Relaxed structures: IrO2

One point defect at a time was put into strained IrO2: O vacancy (site 1 of 2); O vacancy (site 2 of 2); Ir vacancy (site 2 of 2). The perfect cell has 24 atoms. Its lattice was held, and the atoms relaxed.

IrO2 (Cmmm), under +1% of biaxial strain in the (110) plane, relaxed in PBEsol (Quantum ESPRESSO):
{"group": "Cmmm", "cell": {"a": 6.294, "b": 6.406, "c": 3.197}, "sites": [["Ir", "2a", 0, 0, 0], ["Ir", "2c", 0, 0.5, 0.5], ["O", "4g", 0.1901, 0.5, 0], ["O", "4j", 0, 0.1907, 0.5]]}

A neutral O vacancy (site 1 of 2) in IrO2 (Cmmm), under +1% of biaxial strain in the (110) plane, 24-atom cell, relaxed in PBEsol (Quantum ESPRESSO):
{"group": "Fmm2", "cell": {"a": 6.393, "b": 12.811, "c": 12.588}, "sites": [["Ir", "4a", 0, 0, 0.4932], ["Ir", "4a", 0, 0, 0.9996], ["Ir", "8b", 0.25, 0.25, 0.4999], ["Ir", "8c", 0, 0.2488, 0.7507], ["Ir", "8d", 0.2405, 0, 0.253], ["O", "4a", 0, 0, 0.1573], ["O", "4a", 0, 0, 0.6536], ["O", "4a", 0, 0, 0.8451], ["O", "8c", 0, 0.2495, 0.0952], ["O", "8c", 0, 0.2499, 0.9052], ["O", "16e", 0.2462, 0.1539, 0.2523], ["O", "16e", 0.2489, 0.0954, 0.4972]]}

A neutral O vacancy (site 2 of 2) in IrO2 (Cmmm), under +1% of biaxial strain in the (110) plane, 24-atom cell, relaxed in PBEsol (Quantum ESPRESSO):
{"group": "Fmm2", "cell": {"a": 6.393, "b": 12.588, "c": 12.811}, "sites": [["Ir", "4a", 0, 0, 0.0039], ["Ir", "4a", 0, 0, 0.5011], ["Ir", "8b", 0.25, 0.25, 0.0001], ["Ir", "8c", 0, 0.2487, 0.7493], ["Ir", "8d", 0.2401, 0, 0.248], ["O", "4a", 0, 0, 0.3438], ["O", "4a", 0, 0, 0.655], ["O", "4a", 0, 0, 0.8459], ["O", "8c", 0, 0.2496, 0.4045], ["O", "8c", 0, 0.25, 0.0951], ["O", "16e", 0.2461, 0.1542, 0.2479], ["O", "16e", 0.2489, 0.0951, 0.0025]]}

A neutral Ir vacancy (site 2 of 2) in IrO2 (Cmmm), under +1% of biaxial strain in the (110) plane, 24-atom cell, relaxed in PBEsol (Quantum ESPRESSO):
{"group": "Fmmm", "cell": {"a": 6.393, "b": 12.588, "c": 12.811}, "sites": [["Ir", "4b", 0, 0, 0.5], ["Ir", "8c", 0, 0.25, 0.25], ["Ir", "8d", 0.25, 0, 0.25], ["Ir", "8e", 0.25, 0.25, 0], ["O", "8h", 0, 0.1555, 0.5], ["O", "8h", 0, 0.1599, 0], ["O", "16j", 0.25, 0.25, 0.1544], ["O", "16m", 0, 0.0949, 0.2389], ["O", "16n", 0.216, 0, 0.3962]]}
